Relaxed structures from a DFT study of Cl on O's site in ZrO2 (P21/c)

They can include metastable forms and reference structures, such as a clean host or a free molecule. Learned potentials proposed many of the starting structures, and made any amorphous part.

A periodic cell (ClO47Zr24, charge +1), relaxed in r2SCAN:
72
Lattice="6.0144 -5.2253 -5.2696 6.0144 5.2253 -5.2696 3.4302 0 10.5104" pbc="T T T"
O 8.519 0.873 -7.079
Zr 10.249 -0.229 -6.809
Zr 7.367 2.451 -6.448
Zr 7.306 -2.788 -6.35
O 9.067 -1.76 -6.102
O 10.922 1.208 -5.308
O 11.408 -1.297 -5.16
O 6.229 -1.204 -5.196
O 6.261 3.991 -5.174
O 8.151 1.872 -4.527
O 8.063 -3.459 -4.43
Zr 9.815 -2.399 -4.175
Zr 7.031 0.403 -3.907
Zr 12.018 0.131 -3.671
O 8.697 -0.796 -3.528
O 5.37 1.334 -2.803
O 5.322 -3.92 -2.72
O 10.484 1.355 -2.741
Cl 6.098 -1.385 -2.516
O 10.943 -1.357 -2.509
O 5.821 3.873 -2.533
O 7.706 0.931 -1.91
O 7.684 -4.436 -1.794
O 12.791 0.82 -1.78
O 2.469 0.899 -1.805
Zr 14.549 -0.222 -1.555
Zr 9.356 -0.23 -1.536
Zr 4.135 -0.118 -1.488
Zr 6.488 2.398 -1.135
Zr 11.593 2.363 -1.147
Zr 6.579 -3.076 -0.886
O 8.227 -1.79 -0.78
O 3.095 -1.705 -0.845
O 8.229 3.479 -0.839
O 10.034 1.239 -0.139
O 4.896 1.29 -0.13
O 5.409 -1.266 0.131
O 10.557 -1.288 0.111
O 7.248 1.709 0.763
O 12.332 1.74 0.789
O 7.287 -3.576 0.937
Zr 9.012 -2.387 1.13
Zr 3.877 -2.343 1.104
Zr 8.96 2.823 1.067
Zr 0.884 0.214 1.534
Zr 6.067 0.222 1.511
Zr 11.183 0.193 1.505
O 7.798 -0.876 1.803
O 12.931 -0.871 1.79
O 2.658 -0.848 1.795
O 7.759 4.298 1.832
O 9.638 -3.878 2.514
O 4.483 1.342 2.506
O 9.628 1.351 2.475
O 4.985 -1.346 2.739
O 10.121 -1.331 2.724
O 10.124 3.904 2.694
O 6.805 0.872 3.436
Zr 3.432 -0.242 3.725
Zr 8.535 -0.192 3.707
Zr 5.622 2.386 4.159
O 7.341 -1.772 4.382
O 7.355 3.476 4.432
O 9.173 -3.941 5.135
O 9.239 1.343 5.067
O 4.055 1.249 5.151
O 4.546 -1.288 5.357
O 6.385 1.732 6.071
Zr 8.013 -2.459 6.236
Zr 8.104 2.845 6.335
Zr 5.194 0.21 6.76
O 6.968 -0.86 7.069

A periodic cell (ClO47Zr24, charge +1), relaxed in r2SCAN:
72
Lattice="6.0144 -5.2253 -5.2696 6.0144 5.2253 -5.2696 3.4302 0 10.5104" pbc="T T T"
O 8.54 0.867 -7.09
Zr 10.27 -0.211 -6.822
Zr 7.318 -2.799 -6.363
Zr 7.357 2.389 -6.4
O 9.072 -1.736 -6.093
O 10.863 1.318 -5.39
O 11.407 -1.247 -5.201
O 6.266 3.954 -5.201
O 6.253 -1.27 -5.144
O 8.078 -3.485 -4.394
O 8.058 1.782 -4.43
Zr 9.831 -2.388 -4.189
Zr 9.787 2.822 -4.155
Zr 12.068 0.233 -3.786
Zr 6.907 0.218 -3.747
O 8.647 -0.857 -3.477
O 5.408 -3.837 -2.764
O 10.467 1.315 -2.754
O 5.335 1.362 -2.759
O 10.977 -1.361 -2.565
O 5.825 3.861 -2.583
O 5.778 -1.273 -2.523
O 7.629 0.805 -1.789
O 12.796 0.763 -1.823
O 2.474 0.893 -1.808
Zr 9.402 -0.232 -1.557
Zr 14.566 -0.231 -1.601
Zr 4.196 -0.137 -1.542
Cl 7.438 -4.72 -1.29
Zr 6.526 2.41 -1.143
Zr 6.318 -2.579 -1.023
O 8.203 -1.825 -0.878
O 8.412 3.313 -0.928
O 3.071 -1.734 -0.829
O 10.095 1.225 -0.121
O 4.926 1.316 -0.135
O 10.525 -1.299 0.074
O 5.332 -1.18 0.115
O 12.413 1.722 0.797
O 7.225 1.826 0.821
O 7.086 -3.272 0.986
Zr 8.934 -2.402 1.099
Zr 9.008 2.816 1.059
Zr 0.869 0.168 1.429
Zr 11.202 0.193 1.5
Zr 6.101 0.277 1.502
O 7.855 -0.761 1.733
O 7.838 4.414 1.693
O 12.957 -0.86 1.769
O 2.67 -0.815 1.839
O 9.611 -3.869 2.489
O 4.477 1.318 2.514
O 9.643 1.348 2.494
O 5.082 -1.418 2.687
O 10.114 -1.346 2.724
O 10.133 3.877 2.692
O 6.77 0.828 3.46
Zr 3.686 -0.345 3.732
Zr 8.537 -0.208 3.712
Zr 5.68 -2.916 4.135
Zr 5.621 2.415 4.149
O 7.407 -1.801 4.378
O 7.386 3.439 4.375
O 9.199 -3.979 5.103
O 4.061 1.219 5.139
O 9.204 1.264 5.114
O 4.65 -1.31 5.354
O 6.361 1.772 6.075
Zr 8.096 -2.386 6.345
Zr 8.105 2.817 6.324
Zr 5.189 0.232 6.774
O 6.924 -0.841 7.039

A periodic cell (ClO47Zr24, charge -1), relaxed in r2SCAN:
72
Lattice="6.0144 -5.2253 -5.2696 6.0144 5.2253 -5.2696 3.4302 0 10.5104" pbc="T T T"
O 8.57 0.904 -7.109
Zr 10.355 -0.19 -6.799
Zr 7.361 -2.839 -6.412
Zr 7.359 2.376 -6.389
O 9.091 -1.71 -6.099
O 10.725 1.29 -5.292
O 11.434 -1.312 -5.172
O 6.244 3.961 -5.181
O 6.285 -1.291 -5.148
O 8.189 -3.651 -4.693
O 8.046 1.766 -4.462
Zr 9.822 -2.415 -4.22
Zr 9.778 2.826 -4.124
Zr 12.051 0.205 -3.79
Zr 6.907 0.219 -3.737
O 8.614 -0.895 -3.458
O 5.33 -3.867 -2.782
O 5.325 1.344 -2.769
O 10.483 1.329 -2.732
O 10.961 -1.355 -2.552
O 5.847 3.852 -2.565
O 5.766 -1.304 -2.492
Cl 8.224 -3.544 -2.152
O 12.833 0.85 -1.861
O 2.537 0.923 -1.933
O 7.71 0.949 -1.897
Zr 14.559 -0.222 -1.582
Zr 4.211 -0.185 -1.537
Zr 9.378 -0.238 -1.541
Zr 6.496 2.389 -1.134
Zr 6.287 -2.776 -0.963
O 3.022 -1.691 -0.792
O 8.213 3.515 -0.791
O 8.037 -1.459 -0.618
O 4.941 1.277 -0.165
O 10.082 1.24 -0.121
O 10.551 -1.304 0.074
O 5.3 -1.238 0.156
O 7.208 -3.452 0.827
O 7.297 1.686 0.763
O 12.413 1.712 0.788
Zr 8.956 -2.359 1.079
Zr 8.983 2.815 1.093
Zr 0.857 0.192 1.469
Zr 6.119 0.207 1.497
Zr 11.232 0.203 1.515
O 12.964 -0.88 1.779
O 7.784 4.334 1.78
O 2.576 -0.881 1.922
O 7.77 -0.942 1.924
O 4.647 1.294 2.446
O 9.62 -3.881 2.477
O 9.644 1.33 2.502
O 10.139 -1.334 2.705
O 10.117 3.882 2.714
O 5.001 -1.394 2.75
O 6.87 0.875 3.445
Zr 3.512 -0.329 3.743
Zr 8.558 -0.242 3.745
Zr 5.647 2.383 4.109
Zr 5.658 -2.892 4.156
O 7.367 3.479 4.402
O 7.362 -1.749 4.462
O 9.182 -3.951 5.104
O 4.079 1.232 5.123
O 9.203 1.259 5.126
O 4.564 -1.323 5.371
O 6.388 1.736 6.029
Zr 8.103 2.817 6.332
Zr 8.123 -2.384 6.362
Zr 5.194 0.221 6.745
O 6.894 -0.891 7.054

A periodic cell (ClO47Zr24, atomic moments summing to 0.7 μB), relaxed in r2SCAN:
72
Lattice="6.0144 -5.2253 -5.2696 6.0144 5.2253 -5.2696 3.4302 0 10.5104" pbc="T T T"
O 8.566 0.903 -7.121
Zr 10.299 -0.206 -6.807
Zr 7.344 -2.831 -6.413
Zr 7.356 2.373 -6.398
O 9.071 -1.705 -6.085
O 10.771 1.282 -5.324
O 11.413 -1.278 -5.173
O 6.25 3.949 -5.19
O 6.275 -1.298 -5.136
O 8.186 -3.657 -4.68
O 8.064 1.741 -4.48
Zr 9.821 -2.419 -4.206
Zr 9.771 2.817 -4.132
Zr 12.043 0.206 -3.767
Zr 6.904 0.22 -3.738
O 8.601 -0.924 -3.437
O 5.398 -3.883 -2.759
O 5.335 1.368 -2.767
O 10.485 1.325 -2.74
O 10.953 -1.358 -2.545
O 5.76 -1.286 -2.492
O 5.865 3.906 -2.55
Cl 8.16 -3.644 -2.091
O 2.533 0.939 -1.929
O 12.839 0.854 -1.869
O 7.716 0.972 -1.902
Zr 14.556 -0.232 -1.592
Zr 4.199 -0.162 -1.534
Zr 9.37 -0.235 -1.537
Zr 6.506 2.414 -1.141
Zr 6.269 -2.704 -0.958
O 3.021 -1.689 -0.794
O 8.213 3.581 -0.789
O 8.028 -1.461 -0.623
O 4.953 1.304 -0.17
O 10.084 1.246 -0.126
O 10.535 -1.311 0.078
O 5.282 -1.212 0.164
O 7.309 1.699 0.745
O 7.217 -3.499 0.789
O 12.428 1.689 0.789
Zr 8.948 -2.371 1.08
Zr 8.99 2.824 1.093
Zr 0.86 0.182 1.413
Zr 6.132 0.227 1.49
Zr 11.215 0.196 1.504
O 12.951 -0.894 1.796
O 7.766 4.314 1.799
O 7.762 -0.955 1.922
O 2.584 -0.896 1.917
O 4.632 1.29 2.447
O 9.617 -3.882 2.474
O 9.644 1.331 2.493
O 5.028 -1.405 2.744
O 10.13 -1.333 2.711
O 10.117 3.882 2.709
O 6.871 0.885 3.428
Zr 3.58 -0.353 3.742
Zr 8.552 -0.243 3.747
Zr 5.65 2.386 4.114
Zr 5.671 -2.9 4.16
O 7.358 3.492 4.418
O 7.365 -1.75 4.476
O 9.191 -3.963 5.102
O 4.095 1.219 5.118
O 9.206 1.26 5.122
O 4.587 -1.331 5.374
O 6.4 1.727 6.024
Zr 8.1 2.82 6.332
Zr 8.111 -2.389 6.374
Zr 5.199 0.226 6.749
O 6.896 -0.891 7.065

A periodic cell (ClO47Zr24, atomic moments summing to 0.7 μB), relaxed in r2SCAN:
72
Lattice="6.0144 -5.2253 -5.2696 6.0144 5.2253 -5.2696 3.4302 0 10.5104" pbc="T T T"
O 8.538 0.884 -7.075
Zr 10.266 -0.206 -6.805
Zr 7.35 2.407 -6.386
Zr 7.313 -2.79 -6.347
O 9.067 -1.723 -6.083
O 10.861 1.326 -5.385
O 11.403 -1.237 -5.181
O 6.259 3.97 -5.179
O 6.251 -1.256 -5.133
O 8.076 -3.476 -4.377
O 8.058 1.797 -4.421
Zr 9.84 -2.376 -4.167
Zr 9.798 2.835 -4.146
Zr 12.064 0.253 -3.774
Zr 6.91 0.234 -3.737
O 8.646 -0.84 -3.471
O 5.414 -3.819 -2.751
O 10.456 1.324 -2.75
O 5.33 1.374 -2.75
O 5.824 3.879 -2.564
O 5.774 -1.257 -2.522
O 10.971 -1.335 -2.543
O 7.621 0.805 -1.782
O 12.783 0.789 -1.813
O 2.468 0.909 -1.796
Zr 14.545 -0.213 -1.582
Zr 9.397 -0.214 -1.543
Zr 4.193 -0.124 -1.533
Cl 7.459 -4.706 -1.266
Zr 6.531 2.419 -1.107
Zr 6.319 -2.57 -1.025
O 8.204 -1.815 -0.875
O 8.384 3.315 -0.9
O 3.06 -1.716 -0.819
O 10.078 1.24 -0.107
O 4.9 1.324 -0.116
O 10.523 -1.279 0.09
O 5.328 -1.169 0.104
O 12.407 1.733 0.81
O 7.222 1.831 0.839
O 7.078 -3.248 0.989
Zr 8.928 -2.38 1.112
Zr 8.991 2.834 1.069
Zr 0.871 0.181 1.45
Zr 11.194 0.215 1.512
Zr 6.061 0.288 1.535
O 7.868 -0.735 1.74
O 7.83 4.44 1.711
O 12.954 -0.846 1.783
O 2.673 -0.817 1.855
O 9.597 -3.848 2.512
O 4.443 1.359 2.547
O 9.643 1.367 2.51
O 5.152 -1.407 2.651
O 10.124 -1.333 2.74
O 10.118 3.898 2.72
O 6.761 0.842 3.481
Zr 3.693 -0.356 3.727
Zr 8.53 -0.195 3.715
Zr 5.646 -2.882 4.144
Zr 5.603 2.421 4.163
O 7.395 -1.773 4.397
O 7.38 3.451 4.389
O 9.19 -3.963 5.123
O 9.2 1.28 5.127
O 4.062 1.233 5.165
O 4.66 -1.298 5.385
O 6.364 1.781 6.091
Zr 8.099 2.83 6.341
Zr 8.084 -2.368 6.35
Zr 5.168 0.247 6.783
O 6.913 -0.831 7.054

A periodic cell (ClO95Zr48, charge +1), relaxed in r2SCAN:
144
Lattice="-4.2916 10.4506 -5.2504 -4.2916 -10.4506 -5.2504 -6.8758 0 10.5295" pbc="T T T"
Zr -7.7 0.153 -9.061
O -9.176 1.391 -7.989
O -8.767 -1.374 -7.803
O -6.945 -4.416 -7.044
Zr -10.334 -0.205 -6.78
Cl -7.137 0.515 -6.514
Zr -8.062 -2.84 -6.368
Zr -8.277 2.647 -6.249
O -6.187 -1.916 -6.149
O -6.396 3.407 -6.104
O -4.529 -9.209 -5.375
O -4.503 1.215 -5.359
O -4.533 6.482 -5.371
O -4.492 -4.002 -5.348
O -9.735 1.314 -5.345
O -9.19 -1.25 -5.153
O -7.363 -3.445 -4.419
Zr -10.767 -2.376 -4.154
Zr -5.612 -2.404 -4.163
O -7.504 1.962 -4.233
Zr -5.628 8.04 -4.153
Zr -5.638 -7.612 -4.146
Zr -5.657 2.828 -4.125
Zr -8.56 -4.992 -3.743
Zr -3.384 -5.014 -3.719
Zr -8.539 0.246 -3.724
Zr -3.368 0.225 -3.714
Zr -3.39 5.42 -3.735
Zr -8.533 5.49 -3.688
O -6.82 -6.066 -3.46
O -6.771 -0.809 -3.516
O -6.759 4.452 -3.484
O -11.954 -0.857 -3.431
O -10.13 -3.866 -2.739
O -4.966 -3.859 -2.736
O -10.136 1.348 -2.71
O -4.969 1.35 -2.739
O -4.944 6.569 -2.74
O -4.532 -6.495 -2.496
O -9.624 -1.329 -2.52
O -4.472 -1.337 -2.526
O -9.623 3.886 -2.497
O -4.482 3.87 -2.521
O -2.652 -4.386 -1.776
O -7.831 -4.339 -1.811
O -7.819 0.812 -1.761
O -12.955 0.854 -1.759
O -2.636 0.86 -1.807
O -7.788 6.1 -1.781
Zr -6.127 -5.369 -1.525
Zr -11.206 -0.213 -1.508
Zr -6.054 -0.216 -1.53
Zr -6.041 5.023 -1.528
Zr -8.99 -2.801 -1.094
Zr -3.82 -2.815 -1.106
Zr -8.956 2.396 -1.103
Zr -3.817 2.395 -1.104
Zr -8.97 7.634 -1.081
O -7.233 -6.961 -0.814
O -12.392 -1.755 -0.797
O -7.223 -1.764 -0.842
O -2.067 -1.761 -0.838
O -7.213 3.467 -0.85
O -2.066 3.455 -0.831
O -7.229 8.725 -0.824
O -10.551 -3.953 -0.103
O -5.398 -3.927 -0.107
O -10.537 1.271 -0.09
O -5.388 1.268 -0.115
O -10.532 6.483 -0.091
O -5.373 6.507 -0.124
O -10.055 -6.488 0.122
O -4.971 -6.415 0.146
O -10.063 -1.261 0.112
O -4.905 -1.257 0.105
O -10.053 3.946 0.133
O -4.902 3.966 0.106
O -8.245 -8.692 0.847
O -8.222 -3.475 0.834
O -3.094 -3.428 0.844
O -8.209 1.769 0.834
O -3.068 1.754 0.824
O -8.214 6.982 0.837
O -13.383 -3.479 0.854
O -13.387 1.721 0.922
Zr -6.527 -7.628 1.145
Zr -11.645 -2.412 1.108
Zr -6.48 -2.393 1.1
Zr -11.633 2.81 1.131
Zr -6.466 2.836 1.1
Zr -9.401 -5.01 1.532
Zr -9.356 0.228 1.501
Zr -4.245 0.217 1.526
Zr -9.387 5.437 1.533
O -7.671 -6.094 1.832
O -7.63 -0.839 1.787
O -2.482 -0.835 1.791
O -12.821 4.343 1.836
O -7.648 4.364 1.8
O -12.771 -0.841 1.867
O -10.974 -3.908 2.535
O -5.827 -3.87 2.535
O -10.971 1.293 2.546
O -5.815 1.352 2.519
O -10.975 6.544 2.536
O -10.365 -1.426 2.718
O -5.325 -1.339 2.744
O -5.33 3.888 2.738
O -10.485 -6.587 2.765
O -10.493 3.851 2.754
O -10.483 9.086 2.752
O -3.482 0.88 3.449
O -8.634 -4.41 3.47
O -8.666 0.834 3.47
O -8.65 6.073 3.465
Zr -12.061 -5.459 3.75
Zr -6.907 -0.222 3.739
Zr -12.071 4.993 3.745
Zr -6.904 5.006 3.732
Zr -6.891 -5.465 3.757
Zr -11.761 -0.358 3.762
Zr -9.835 -8.059 4.183
Zr -9.768 -2.913 4.184
Zr -9.817 2.396 4.181
Zr -4.676 2.398 4.151
Zr -9.825 7.594 4.159
O -8.055 -1.785 4.432
O -8.084 3.469 4.434
O -8.09 -6.998 4.47
O -6.253 1.264 5.145
O -10.918 -6.523 5.41
O -10.81 -1.314 5.391
O -5.757 -1.266 5.379
O -10.951 3.941 5.375
O -10.911 9.17 5.364
O -9.046 -3.51 6.11
O -9.073 1.756 6.101
Zr -7.324 -2.405 6.372
Zr -7.332 2.827 6.369
Zr -5.112 0.212 6.795
O -8.508 -0.866 7.063
O -8.518 4.355 7.065
O -6.682 1.337 7.781
Zr -7.776 -0.228 8.978

A periodic cell (ClO95Zr48, charge -1), relaxed in r2SCAN:
144
Lattice="-4.2916 10.4506 -5.2504 -4.2916 -10.4506 -5.2504 -6.8758 0 10.5295" pbc="T T T"
Zr -7.715 0.185 -9.033
O -8.743 -1.375 -7.786
Cl -6.375 1.663 -7.36
O -6.914 -4.352 -7.071
Zr -10.256 -0.185 -6.757
Zr -8.106 -2.842 -6.347
Zr -8.309 2.482 -6.199
O -6.377 -1.728 -6.048
O -6.555 3.765 -5.852
O -4.559 -9.184 -5.376
O -4.532 -3.97 -5.36
O -4.498 1.235 -5.36
O -4.528 6.488 -5.368
O -9.864 1.306 -5.266
O -9.162 -1.287 -5.141
O -7.354 -3.487 -4.426
O -7.386 1.794 -4.405
O -7.349 6.949 -4.434
Zr -10.771 -2.373 -4.151
Zr -5.619 -7.596 -4.132
Zr -5.635 -2.389 -4.136
Zr -5.648 2.88 -4.132
Zr -5.629 8.045 -4.14
Zr -8.554 -4.997 -3.716
Zr -3.402 -5.007 -3.714
Zr -8.545 0.232 -3.746
Zr -3.388 0.235 -3.725
Zr -3.389 5.438 -3.733
Zr -8.538 5.458 -3.687
O -6.837 -6.084 -3.433
O -11.967 -0.87 -3.431
O -6.804 -0.856 -3.446
O -6.858 4.321 -3.318
O -4.958 -9.086 -2.758
O -10.128 -3.866 -2.722
O -4.985 -3.861 -2.727
O -10.117 1.354 -2.701
O -4.965 1.359 -2.735
O -4.966 6.553 -2.735
O -4.54 -6.52 -2.48
O -9.635 -1.328 -2.506
O -4.481 -1.327 -2.508
O -9.649 3.892 -2.458
O -4.482 3.892 -2.506
O -2.618 -4.273 -1.861
O -12.916 0.901 -1.868
O -7.813 -4.33 -1.799
O -7.777 0.888 -1.809
O -2.634 0.881 -1.816
O -7.778 6.121 -1.782
Zr -6.098 -5.406 -1.506
Zr -11.211 -0.201 -1.52
Zr -6.057 -0.2 -1.519
Zr -6.055 5.006 -1.488
Zr -8.984 -2.805 -1.087
Zr -3.823 -2.817 -1.104
Zr -8.965 2.396 -1.084
Zr -3.817 2.397 -1.095
Zr -8.945 7.637 -1.073
O -7.257 -6.944 -0.799
O -12.416 -1.708 -0.779
O -7.24 -1.726 -0.808
O -2.093 -1.724 -0.802
O -7.245 3.503 -0.763
O -2.084 3.492 -0.816
O -7.211 8.727 -0.805
O -10.557 -3.936 -0.097
O -5.39 -3.932 -0.107
O -10.519 1.268 -0.112
O -5.384 1.276 -0.105
O -10.537 6.493 -0.089
O -5.392 6.495 -0.093
O -10.07 -6.474 0.123
O -10.073 -1.267 0.126
O -4.905 -1.257 0.124
O -4.903 3.958 0.126
O -5.009 -6.442 0.188
O -10.072 3.946 0.159
O -13.298 1.586 0.628
O -8.273 -8.669 0.839
O -13.373 -3.484 0.835
O -8.215 -3.474 0.827
O -8.18 1.728 0.823
O -3.061 1.752 0.818
O -8.214 6.969 0.843
Zr -11.65 -2.392 1.12
Zr -6.466 -2.396 1.112
Zr -11.654 2.797 1.118
Zr -6.471 2.834 1.124
Zr -6.536 -7.61 1.17
Zr -9.411 -4.994 1.534
Zr -9.343 0.212 1.515
Zr -4.216 0.221 1.546
Zr -9.409 5.437 1.551
O -7.627 -0.882 1.83
O -2.489 -0.872 1.817
O -12.859 4.33 1.849
O -7.671 4.351 1.835
O -7.697 -6.075 1.851
O -12.84 -0.888 1.914
O -10.985 -3.889 2.533
O -5.818 -3.877 2.531
O -10.812 1.3 2.493
O -5.803 1.34 2.524
O -10.973 6.573 2.531
O -10.499 -6.56 2.746
O -10.432 -1.387 2.745
O -5.307 -1.347 2.754
O -10.508 3.878 2.775
O -5.343 3.888 2.752
O -10.497 9.11 2.76
O -3.461 0.892 3.448
O -8.647 -4.358 3.458
O -8.595 0.859 3.476
O -8.648 6.099 3.469
Zr -6.892 -0.229 3.749
Zr -6.911 5.015 3.742
Zr -12.066 -5.448 3.751
Zr -6.915 -5.443 3.77
Zr -11.928 -0.337 3.765
Zr -12.108 4.99 3.764
Zr -9.836 -8.075 4.143
Zr -9.805 -2.871 4.183
Zr -9.81 2.38 4.159
Zr -4.664 2.388 4.153
Zr -9.838 7.611 4.162
O -8.096 3.488 4.448
O -8.11 -6.949 4.466
O -8.085 -1.756 4.454
O -6.257 1.267 5.147
O -10.909 -6.512 5.396
O -10.886 -1.304 5.404
O -5.767 -1.276 5.385
O -10.933 3.935 5.393
O -10.928 9.173 5.375
O -9.061 -3.513 6.076
O -9.062 1.74 6.092
Zr -7.345 -2.401 6.376
Zr -7.34 2.837 6.364
Zr -5.113 0.222 6.778
O -8.538 -0.881 7.083
O -8.536 4.349 7.077
O -6.694 1.342 7.776
Zr -7.788 -0.221 8.994

A periodic cell (ClO47Zr24, charge +1), relaxed in r2SCAN:
72
Lattice="6.0144 -5.2253 -5.2696 6.0144 5.2253 -5.2696 3.4302 0 10.5104" pbc="T T T"
O 8.554 0.886 -7.12
Zr 10.265 -0.214 -6.82
Zr 7.326 -2.824 -6.397
Zr 7.353 2.373 -6.408
O 9.061 -1.709 -6.086
O 10.862 1.294 -5.376
O 11.398 -1.254 -5.18
O 6.262 3.936 -5.201
O 6.262 -1.299 -5.125
O 8.171 -3.624 -4.627
O 8.086 1.714 -4.494
Zr 9.825 -2.412 -4.207
Zr 9.749 2.816 -4.129
Zr 12.053 0.205 -3.764
Zr 6.903 0.218 -3.741
O 8.591 -0.951 -3.424
O 10.485 1.317 -2.76
O 5.34 1.377 -2.764
O 5.418 -3.868 -2.725
O 10.947 -1.363 -2.545
O 5.769 -1.271 -2.481
O 5.869 3.929 -2.548
Cl 8.053 -3.801 -1.999
O 12.837 0.837 -1.867
O 2.511 0.93 -1.902
O 7.714 0.968 -1.896
Zr 14.563 -0.238 -1.596
Zr 9.375 -0.229 -1.544
Zr 4.184 -0.14 -1.534
Zr 6.512 2.428 -1.147
Zr 6.254 -2.615 -0.954
O 3.049 -1.717 -0.814
O 8.243 3.578 -0.811
O 8.04 -1.5 -0.657
O 4.956 1.316 -0.167
O 10.084 1.243 -0.131
O 10.517 -1.315 0.078
O 5.283 -1.199 0.173
O 7.207 -3.493 0.772
O 7.298 1.728 0.752
O 12.427 1.689 0.795
Zr 8.945 -2.375 1.092
Zr 9.002 2.829 1.086
Zr 0.854 0.177 1.396
Zr 11.203 0.191 1.498
Zr 6.133 0.257 1.5
O 12.953 -0.888 1.79
O 7.776 4.323 1.788
O 2.61 -0.896 1.89
O 7.773 -0.926 1.891
O 9.613 -3.878 2.479
O 4.593 1.303 2.458
O 9.642 1.335 2.49
O 5.042 -1.418 2.736
O 10.126 -1.331 2.717
O 10.126 3.879 2.7
O 6.848 0.875 3.436
Zr 8.548 -0.238 3.748
Zr 3.625 -0.364 3.753
Zr 5.646 2.393 4.125
Zr 5.68 -2.909 4.156
O 7.361 3.485 4.413
O 7.376 -1.767 4.461
O 9.189 -3.973 5.111
O 4.099 1.212 5.124
O 9.21 1.258 5.123
O 4.612 -1.335 5.372
O 6.397 1.739 6.039
Zr 8.104 2.819 6.326
Zr 8.097 -2.392 6.375
Zr 5.197 0.232 6.753
O 6.915 -0.869 7.057

A periodic cell (ClO47Zr24, charge +1), relaxed in HSE06:
72
Lattice="6.0144 -5.2253 -5.2696 6.0144 5.2253 -5.2696 3.4302 0 10.5104" pbc="T T T"
O 8.548 0.877 -7.102
Zr 10.267 -0.211 -6.824
Zr 7.324 -2.8 -6.361
Zr 7.36 2.387 -6.399
O 9.066 -1.727 -6.079
O 10.869 1.327 -5.394
O 11.397 -1.241 -5.194
O 6.255 3.956 -5.195
O 6.245 -1.274 -5.135
O 8.088 -3.499 -4.409
O 8.064 1.771 -4.442
Zr 9.828 -2.387 -4.192
Zr 9.778 2.82 -4.16
Zr 12.07 0.239 -3.781
Zr 6.911 0.218 -3.743
O 8.639 -0.869 -3.465
O 5.419 -3.835 -2.777
O 10.475 1.315 -2.756
O 5.344 1.361 -2.767
O 10.966 -1.363 -2.559
O 5.816 3.863 -2.578
O 5.765 -1.273 -2.509
O 7.636 0.816 -1.802
O 12.805 0.777 -1.835
O 2.483 0.904 -1.823
Zr 9.399 -0.233 -1.562
Zr 14.561 -0.233 -1.609
Zr 4.19 -0.136 -1.545
Cl 7.451 -4.7 -1.304
Zr 6.529 2.408 -1.14
Zr 6.316 -2.571 -1.012
O 8.189 -1.808 -0.862
O 8.405 3.316 -0.913
O 3.058 -1.721 -0.816
O 10.108 1.221 -0.126
O 4.935 1.318 -0.143
O 10.516 -1.301 0.08
O 5.325 -1.181 0.117
O 12.423 1.711 0.785
O 7.231 1.812 0.807
O 7.093 -3.277 0.979
Zr 8.929 -2.399 1.096
Zr 9.002 2.816 1.054
Zr 0.872 0.167 1.423
Zr 11.206 0.194 1.503
Zr 6.105 0.279 1.504
O 7.847 -0.771 1.747
O 7.826 4.403 1.706
O 12.947 -0.873 1.785
O 2.665 -0.828 1.848
O 9.621 -3.869 2.48
O 4.488 1.311 2.509
O 9.655 1.347 2.486
O 5.067 -1.417 2.698
O 10.104 -1.345 2.733
O 10.12 3.877 2.696
O 6.782 0.842 3.444
Zr 3.688 -0.354 3.731
Zr 8.535 -0.209 3.709
Zr 5.688 -2.92 4.142
Zr 5.625 2.412 4.152
O 7.4 -1.79 4.393
O 7.376 3.453 4.391
O 9.214 -3.981 5.094
O 4.078 1.213 5.13
O 9.214 1.263 5.107
O 4.637 -1.309 5.353
O 6.372 1.758 6.061
Zr 8.094 -2.386 6.342
Zr 8.101 2.818 6.323
Zr 5.193 0.233 6.774
O 6.915 -0.853 7.053

A periodic cell (ClO47Zr24, net moment 1 μB), relaxed in HSE06:
72
Lattice="6.0144 -5.2253 -5.2696 6.0144 5.2253 -5.2696 3.4302 0 10.5104" pbc="T T T"
O 8.578 0.918 -7.134
Zr 10.312 -0.194 -6.804
Zr 7.357 -2.828 -6.411
Zr 7.363 2.369 -6.396
O 9.066 -1.687 -6.062
O 10.742 1.294 -5.312
O 11.399 -1.282 -5.164
O 6.236 3.952 -5.184
O 6.258 -1.296 -5.129
O 8.19 -3.66 -4.683
O 8.064 1.734 -4.49
Zr 9.815 -2.412 -4.209
Zr 9.764 2.819 -4.134
Zr 12.046 0.213 -3.776
Zr 6.908 0.221 -3.736
O 8.591 -0.934 -3.419
O 5.402 -3.886 -2.791
O 5.348 1.369 -2.777
O 10.5 1.325 -2.744
O 10.936 -1.366 -2.538
O 5.74 -1.284 -2.492
O 5.861 3.911 -2.547
Cl 8.15 -3.666 -2.085
O 12.848 0.862 -1.884
O 2.545 0.954 -1.944
O 7.719 0.977 -1.908
Zr 14.551 -0.233 -1.602
Zr 4.196 -0.167 -1.536
Zr 9.37 -0.235 -1.536
Zr 6.509 2.415 -1.145
Zr 6.273 -2.714 -0.952
O 3.008 -1.676 -0.781
O 8.219 3.585 -0.781
O 8.051 -1.469 -0.621
O 4.963 1.311 -0.184
O 10.098 1.24 -0.127
O 10.53 -1.314 0.089
O 5.265 -1.207 0.176
O 7.314 1.693 0.729
O 7.222 -3.493 0.799
O 12.442 1.671 0.769
Zr 8.942 -2.363 1.081
Zr 8.987 2.824 1.092
Zr 0.858 0.181 1.4
Zr 6.135 0.236 1.488
Zr 11.225 0.194 1.513
O 12.942 -0.914 1.819
O 7.757 4.299 1.81
O 7.756 -0.952 1.926
O 2.576 -0.9 1.931
O 4.638 1.292 2.436
O 9.635 -3.881 2.464
O 9.661 1.332 2.485
O 10.117 -1.329 2.722
O 10.105 3.88 2.713
O 5.008 -1.407 2.764
O 6.884 0.903 3.407
Zr 3.584 -0.366 3.748
Zr 8.545 -0.241 3.744
Zr 5.657 2.384 4.115
Zr 5.677 -2.912 4.163
O 7.348 3.507 4.435
O 7.353 -1.737 4.487
O 9.214 -3.965 5.085
O 4.114 1.207 5.106
O 9.215 1.261 5.114
O 4.576 -1.335 5.378
O 6.413 1.71 6.005
Zr 8.093 2.823 6.331
Zr 8.103 -2.384 6.368
Zr 5.205 0.23 6.753
O 6.881 -0.908 7.081
